Relaxed structures: Zr2CoNi3Ge3

Biaxial strain was applied to Zr2CoNi3Ge3 in the (001) plane. Positive strain is tensile. Indices refer to the conventional cell of the ordered crystal (Amm2). The atoms and the rest of the lattice relaxed, so that the only stress is the imposed one.

Zr2CoNi3Ge3 (Amm2), relaxed in r2SCAN+SOC:
{"group": "Amm2", "cell": {"a": 3.93, "b": 9.985, "c": 6.494}, "sites": [["Co", "2a", 0, 0, 0.4802], ["Ge", "2a", 0, 0, 0.0919], ["Ge", "4e", 0.5, 0.1421, 0.4697], ["Ni", "2b", 0.5, 0, 0.7677], ["Ni", "4e", 0.5, 0.1318, 0.0877], ["Zr", "4d", 0, 0.2016, 0.7726]]}

Zr2CoNi3Ge3 (Amm2), -1% biaxial strain in the (001) plane, relaxed in r2SCAN:
{"group": "Amm2", "cell": {"a": 3.889, "b": 9.891, "c": 6.543}, "sites": [["Co", "2a", 0, 0, 0.4809], ["Ge", "2a", 0, 0, 0.0934], ["Ge", "4e", 0.5, 0.142, 0.4688], ["Ni", "2b", 0.5, 0, 0.768], ["Ni", "4e", 0.5, 0.1321, 0.0876], ["Zr", "4d", 0, 0.2012, 0.7725]]}

Zr2CoNi3Ge3 (Amm2), -1% biaxial strain in the (001) plane, relaxed in PBEsol:
{"group": "Amm2", "cell": {"a": 3.87, "b": 9.84, "c": 6.499}, "sites": [["Co", "2a", 0, 0, 0.4817], ["Ge", "2a", 0, 0, 0.0968], ["Ge", "4e", 0.5, 0.1421, 0.4669], ["Ni", "2b", 0.5, 0, 0.7669], ["Ni", "4e", 0.5, 0.1323, 0.0871], ["Zr", "4d", 0, 0.2004, 0.7733]]}

Zr2CoNi3Ge3 (Amm2), -1% biaxial strain in the (001) plane, relaxed in r2SCAN+SOC:
{"group": "Amm2", "cell": {"a": 3.89, "b": 9.884, "c": 6.544}, "sites": [["Co", "2a", 0, 0, 0.4812], ["Ge", "2a", 0, 0, 0.0932], ["Ge", "4e", 0.5, 0.1419, 0.4687], ["Ni", "2b", 0.5, 0, 0.7681], ["Ni", "4e", 0.5, 0.1321, 0.0877], ["Zr", "4d", 0, 0.2013, 0.7723]]}

Zr2CoNi3Ge3 (Amm2), -1% biaxial strain in the (001) plane, relaxed in HSE06:
{"group": "Amm2", "cell": {"a": 3.891, "b": 9.807, "c": 6.544}, "sites": [["Co", "2a", 0, 0, 0.4786], ["Ge", "2a", 0, 0, 0.098], ["Ge", "4e", 0.5, 0.1415, 0.4672], ["Ni", "2b", 0.5, 0, 0.7685], ["Ni", "4e", 0.5, 0.1323, 0.0883], ["Zr", "4d", 0, 0.1998, 0.772]]}

Zr2CoNi3Ge3 (Amm2), +1% biaxial strain in the (001) plane, relaxed in r2SCAN:
{"group": "Amm2", "cell": {"a": 3.967, "b": 10.09, "c": 6.446}, "sites": [["Co", "2a", 0, 0, 0.479], ["Ge", "2a", 0, 0, 0.0907], ["Ge", "4e", 0.5, 0.1424, 0.4707], ["Ni", "2b", 0.5, 0, 0.7672], ["Ni", "4e", 0.5, 0.1316, 0.0879], ["Zr", "4d", 0, 0.2016, 0.773]]}

Zr2CoNi3Ge3 (Amm2), +1% biaxial strain in the (001) plane, relaxed in PBEsol:
{"group": "Amm2", "cell": {"a": 3.948, "b": 10.039, "c": 6.404}, "sites": [["Co", "2a", 0, 0, 0.4799], ["Ge", "2a", 0, 0, 0.0928], ["Ge", "4e", 0.5, 0.1424, 0.4691], ["Ni", "2b", 0.5, 0, 0.7665], ["Ni", "4e", 0.5, 0.1319, 0.0876], ["Zr", "4d", 0, 0.2011, 0.7737]]}

Zr2CoNi3Ge3 (Amm2), +1% biaxial strain in the (001) plane, relaxed in r2SCAN+SOC:
{"group": "Amm2", "cell": {"a": 3.969, "b": 10.084, "c": 6.447}, "sites": [["Co", "2a", 0, 0, 0.4794], ["Ge", "2a", 0, 0, 0.0907], ["Ge", "4e", 0.5, 0.1423, 0.4706], ["Ni", "2b", 0.5, 0, 0.7673], ["Ni", "4e", 0.5, 0.1316, 0.0879], ["Zr", "4d", 0, 0.2017, 0.7728]]}

Zr2CoNi3Ge3 (Amm2), +1% biaxial strain in the (001) plane, relaxed in HSE06:
{"group": "Amm2", "cell": {"a": 3.969, "b": 10.005, "c": 6.455}, "sites": [["Co", "2a", 0, 0, 0.4768], ["Ge", "2a", 0, 0, 0.0954], ["Ge", "4e", 0.5, 0.1419, 0.4693], ["Ni", "2b", 0.5, 0, 0.7679], ["Ni", "4e", 0.5, 0.1316, 0.0881], ["Zr", "4d", 0, 0.2002, 0.7725]]}

Zr2CoNi3Ge3 (Amm2), +2% biaxial strain in the (001) plane, relaxed in r2SCAN:
{"group": "Amm2", "cell": {"a": 4.007, "b": 10.19, "c": 6.401}, "sites": [["Co", "2a", 0, 0, 0.4782], ["Ge", "2a", 0, 0, 0.0894], ["Ge", "4e", 0.5, 0.1427, 0.4716], ["Ni", "2b", 0.5, 0, 0.7668], ["Ni", "4e", 0.5, 0.1314, 0.088], ["Zr", "4d", 0, 0.2017, 0.7732]]}

Zr2CoNi3Ge3 (Amm2), +2% biaxial strain in the (001) plane, relaxed in PBEsol:
{"group": "Amm2", "cell": {"a": 3.988, "b": 10.139, "c": 6.358}, "sites": [["Co", "2a", 0, 0, 0.4791], ["Ge", "2a", 0, 0, 0.091], ["Ge", "4e", 0.5, 0.1426, 0.4702], ["Ni", "2b", 0.5, 0, 0.7663], ["Ni", "4e", 0.5, 0.1317, 0.0877], ["Zr", "4d", 0, 0.2014, 0.7738]]}

Zr2CoNi3Ge3 (Amm2), +2% biaxial strain in the (001) plane, relaxed in r2SCAN+SOC:
{"group": "Amm2", "cell": {"a": 4.008, "b": 10.184, "c": 6.402}, "sites": [["Co", "2a", 0, 0, 0.4787], ["Ge", "2a", 0, 0, 0.0896], ["Ge", "4e", 0.5, 0.1426, 0.4715], ["Ni", "2b", 0.5, 0, 0.7668], ["Ni", "4e", 0.5, 0.1315, 0.0879], ["Zr", "4d", 0, 0.2017, 0.7731]]}

Zr2CoNi3Ge3 (Amm2), +2% biaxial strain in the (001) plane, relaxed in HSE06:
{"group": "Amm2", "cell": {"a": 4.009, "b": 10.104, "c": 6.413}, "sites": [["Co", "2a", 0, 0, 0.4761], ["Ge", "2a", 0, 0, 0.0941], ["Ge", "4e", 0.5, 0.1422, 0.4703], ["Ni", "2b", 0.5, 0, 0.7676], ["Ni", "4e", 0.5, 0.1314, 0.0881], ["Zr", "4d", 0, 0.2003, 0.7727]]}

Zr2CoNi3Ge3 (Amm2), +2% biaxial strain in the (001) plane, other dimensions held, relaxed in r2SCAN:
{"group": "Amm2", "cell": {"a": 4.007, "b": 10.19, "c": 6.493}, "sites": [["Co", "2a", 0, 0, 0.4794], ["Ge", "2a", 0, 0, 0.0905], ["Ge", "4e", 0.5, 0.1428, 0.4714], ["Ni", "2b", 0.5, 0, 0.7663], ["Ni", "4e", 0.5, 0.1313, 0.0876], ["Zr", "4d", 0, 0.2012, 0.7729]]}

Zr2CoNi3Ge3 (Amm2), +2% biaxial strain in the (001) plane, other dimensions held, relaxed in PBEsol:
{"group": "Amm2", "cell": {"a": 3.988, "b": 10.139, "c": 6.45}, "sites": [["Co", "2a", 0, 0, 0.4803], ["Ge", "2a", 0, 0, 0.0927], ["Ge", "4e", 0.5, 0.1427, 0.4698], ["Ni", "2b", 0.5, 0, 0.7656], ["Ni", "4e", 0.5, 0.1316, 0.0873], ["Zr", "4d", 0, 0.2008, 0.7736]]}

Zr2CoNi3Ge3 (Amm2), +2% biaxial strain in the (001) plane, other dimensions held, relaxed in r2SCAN+SOC:
{"group": "Amm2", "cell": {"a": 4.008, "b": 10.184, "c": 6.494}, "sites": [["Co", "2a", 0, 0, 0.4799], ["Ge", "2a", 0, 0, 0.0905], ["Ge", "4e", 0.5, 0.1427, 0.4713], ["Ni", "2b", 0.5, 0, 0.7664], ["Ni", "4e", 0.5, 0.1313, 0.0876], ["Zr", "4d", 0, 0.2013, 0.7727]]}

Zr2CoNi3Ge3 (Amm2), +2% biaxial strain in the (001) plane, other dimensions held, relaxed in HSE06:
{"group": "Amm2", "cell": {"a": 4.009, "b": 10.104, "c": 6.498}, "sites": [["Co", "2a", 0, 0, 0.4764], ["Ge", "2a", 0, 0, 0.095], ["Ge", "4e", 0.5, 0.1423, 0.4702], ["Ni", "2b", 0.5, 0, 0.7672], ["Ni", "4e", 0.5, 0.1313, 0.088], ["Zr", "4d", 0, 0.2, 0.7724]]}
